Relaxed structures: In2GaAs3

In In2GaAs3, one Ga atom in 4 (site 1 of 2) was replaced by Al, Si or Fe. All runs used one cell of 24 atoms, in which the atoms and the lattice relaxed.

In2GaAs3 (R3), relaxed in HSE12:
{"group": "R3", "cell": {"a": 7.27, "c": 20.734}, "sites": [["As", "3a", 0, 0, 0.1255], ["As", "3a", 0, 0, 0.451], ["As", "3a", 0, 0, 0.7887], ["As", "9b", 0.018, 0.3361, 0.2947], ["Ga", "3a", 0, 0, 0.3316], ["Ga", "3a", 0, 0, 0.6689], ["In", "3a", 0, 0, 0.9996], ["In", "9b", 0.0001, 0.3287, 0.5005]]}

Al substituting for Ga (site 1 of 2) in In2GaAs3 (R3), 1 in 4, relaxed in r2SCAN:
24
Lattice="-3.6396 -6.3039 0 7.2792 0 0 -3.6396 -2.1013 13.8454" pbc="T T T"
In -3.64 -6.304 0.009
Ga 0 -4.203 0.034
As -1.084 -6.322 0.8
As 2.377 -4.082 0.8
As -1.293 -2.204 0.8
In -1.198 -6.336 3.448
In 2.446 -4.174 3.448
In -1.248 -2.098 3.448
As 0 -4.203 4.317
As -3.64 -6.304 4.399
As 3.64 -2.101 4.489
Al -3.64 -6.304 6.878
In 0 -4.203 6.934
Ga 3.64 -2.101 6.961
As -1.294 -6.407 7.721
As 2.556 -4.221 7.721
As -1.262 -1.98 7.721
In -1.247 -6.303 10.37
In 2.442 -4.233 10.37
In -1.195 -2.072 10.37
As 3.64 -2.101 11.239
As 0 -4.203 11.314
As -3.64 -6.304 11.409
Ga 0 -4.203 13.797

Al substituting for Ga (site 1 of 2) in In2GaAs3 (R3), 1 in 4, relaxed in PBEsol:
24
Lattice="-3.63 -6.2874 0 7.26 0 0 -3.63 -2.0958 13.8083" pbc="T T T"
In -3.63 -6.287 0.015
Ga 0 -4.192 0.04
As -1.083 -6.306 0.798
As 2.373 -4.072 0.798
As -1.29 -2.196 0.798
In -1.194 -6.321 3.436
In 2.441 -4.161 3.436
In -1.247 -2.093 3.436
As 0 -4.192 4.305
As -3.63 -6.287 4.381
As 3.63 -2.096 4.48
Al -3.63 -6.287 6.859
In 0 -4.192 6.917
Ga 3.63 -2.096 6.948
As -1.287 -6.388 7.701
As 2.546 -4.208 7.701
As -1.259 -1.979 7.701
In -1.245 -6.286 10.339
In 2.436 -4.223 10.339
In -1.191 -2.066 10.339
As 3.63 -2.096 11.212
As 0 -4.192 11.281
As -3.63 -6.287 11.381
Ga 0 -4.192 13.759

Al substituting for Ga (site 1 of 2) in In2GaAs3 (R3), 1 in 4, relaxed in HSE12:
24
Lattice="-3.6346 -6.2954 0 7.2693 0 0 -3.6346 -2.0985 13.8172" pbc="T T T"
In -3.635 -6.295 0.008
Ga 0 -4.197 0.033
As -1.09 -6.312 0.801
As 2.377 -4.084 0.801
As -1.287 -2.195 0.801
In -1.197 -6.325 3.443
In 2.442 -4.17 3.443
In -1.244 -2.096 3.443
As 0 -4.197 4.308
As -3.635 -6.295 4.386
As 3.635 -2.098 4.47
Al -3.635 -6.295 6.867
In 0 -4.197 6.919
Ga 3.635 -2.098 6.945
As -1.289 -6.393 7.708
As 2.546 -4.215 7.708
As -1.257 -1.983 7.708
In -1.244 -6.294 10.35
In 2.438 -4.226 10.35
In -1.194 -2.071 10.35
As 3.635 -2.098 11.216
As 0 -4.197 11.287
As -3.635 -6.295 11.377
Ga 0 -4.197 13.772

Si substituting for Ga (site 1 of 2) in In2GaAs3 (R3), 1 in 4, relaxed in r2SCAN:
24
Lattice="-3.6586 -6.3369 0 7.3172 0 0 -3.6586 -2.1123 13.7575" pbc="T T T"
Ga 0 -4.225 0.099
As -1.107 -6.357 0.783
As 2.4 -4.117 0.783
As -1.293 -2.2 0.783
In -1.202 -6.366 3.426
In 2.456 -4.195 3.426
In -1.253 -2.113 3.426
As 0 -4.225 4.278
As -3.659 -6.337 4.44
As 3.659 -2.112 4.433
Si -3.659 -6.337 6.843
In 0 -4.225 6.884
Ga 3.659 -2.112 6.882
As -1.368 -6.441 7.646
As 2.604 -4.301 7.646
As -1.235 -1.931 7.646
In -1.28 -6.329 10.323
In 2.462 -4.281 10.323
In -1.183 -2.064 10.323
As 3.659 -2.112 11.121
As 0 -4.225 11.226
As -3.659 -6.337 11.376
Ga 0 -4.225 13.736
In -3.659 -2.112 13.756

Si substituting for Ga (site 1 of 2) in In2GaAs3 (R3), 1 in 4, relaxed in PBEsol:
24
Lattice="-3.647 -6.3167 0 7.2939 0 0 -3.647 -2.1056 13.6968" pbc="T T T"
Ga 0 -4.211 0.115
As -1.107 -6.339 0.777
As 2.397 -4.106 0.777
As -1.289 -2.188 0.777
In -1.2 -6.349 3.411
In 2.451 -4.182 3.411
In -1.251 -2.103 3.411
As 0 -4.211 4.252
As -3.647 -6.317 4.414
As 3.647 -2.106 4.416
Si -3.647 -6.317 6.814
In 0 -4.211 6.851
Ga 3.647 -2.106 6.862
As -1.36 -6.417 7.614
As 2.591 -4.286 7.614
As -1.231 -1.93 7.614
In -1.28 -6.307 10.278
In 2.455 -4.271 10.278
In -1.175 -2.055 10.278
As 3.647 -2.106 11.063
As 0 -4.211 11.173
As -3.647 -6.317 11.335
Ga 0 -4.211 13.673
In 3.647 -2.106 13.69

Fe substituting for Ga (site 1 of 2) in In2GaAs3 (R3), 1 in 4, spin-polarized, relaxed in r2SCAN:
24
Lattice="-3.6397 -6.3041 0 7.2794 0 0 -3.6397 -2.1014 13.8233" pbc="T T T"
In -3.64 -6.304 0.005
Ga 0 -4.203 0.026
As -1.086 -6.32 0.798
As 2.377 -4.084 0.798
As -1.291 -2.204 0.798
In -1.206 -6.336 3.447
In 2.451 -4.181 3.447
In -1.244 -2.091 3.447
As 0 -4.203 4.315
As -3.64 -6.304 4.446
As 3.64 -2.101 4.486
Fe -3.64 -6.304 6.881
In 0 -4.203 6.934
Ga 3.64 -2.101 6.96
As -1.307 -6.409 7.695
As 2.564 -4.231 7.695
As -1.258 -1.968 7.695
In -1.244 -6.301 10.34
In 2.439 -4.231 10.34
In -1.195 -2.076 10.34
As 3.64 -2.101 11.213
As 0 -4.203 11.295
As -3.64 -6.304 11.38
Ga 0 -4.203 13.777

Fe substituting for Ga (site 1 of 2) in In2GaAs3 (R3), 1 in 4, spin-polarized, relaxed in PBEsol:
24
Lattice="-3.6178 -6.2661 0 7.2355 0 0 -3.6178 -2.0887 13.7684" pbc="T T T"
Ga 0 -4.177 0.032
As -1.084 -6.283 0.796
As 2.365 -4.063 0.796
As -1.281 -2.186 0.796
In -1.213 -6.301 3.433
In 2.445 -4.167 3.433
In -1.232 -2.065 3.433
As 0 -4.177 4.304
As -3.618 -6.266 4.485
As 3.618 -2.089 4.48
Fe -3.618 -6.266 6.863
In 0 -4.177 6.924
Ga 3.618 -2.089 6.956
As -1.348 -6.369 7.649
As 2.572 -4.249 7.649
As -1.224 -1.915 7.649
In -1.241 -6.259 10.281
In 2.424 -4.212 10.281
In -1.182 -2.061 10.281
As 0 -4.177 11.244
As 3.618 -2.089 11.153
As -3.618 -6.266 11.34
Ga 0 -4.177 13.719
In 3.618 -2.089 13.76

Fe substituting for Ga (site 1 of 2) in In2GaAs3 (R3), 1 in 4, spin-polarized, relaxed in HSE12:
24
Lattice="-3.6377 -6.3007 0 7.2754 0 0 -3.6377 -2.1002 13.8052" pbc="T T T"
In -3.638 -6.301 0.011
Ga 0 -4.2 0.027
As -1.091 -6.316 0.798
As 2.378 -4.088 0.798
As -1.287 -2.198 0.798
In -1.199 -6.33 3.442
In 2.444 -4.174 3.442
In -1.245 -2.097 3.442
As 0 -4.2 4.307
As -3.638 -6.301 4.399
As 3.638 -2.1 4.468
Fe -3.638 -6.301 6.865
In 0 -4.2 6.917
Ga 3.638 -2.1 6.942
As -1.287 -6.4 7.697
As 2.548 -4.216 7.697
As -1.261 -1.986 7.697
In -1.241 -6.3 10.338
In 2.438 -4.226 10.338
In -1.197 -2.076 10.338
As 3.638 -2.1 11.206
As 0 -4.2 11.278
As -3.638 -6.301 11.359
Ga 0 -4.2 13.763
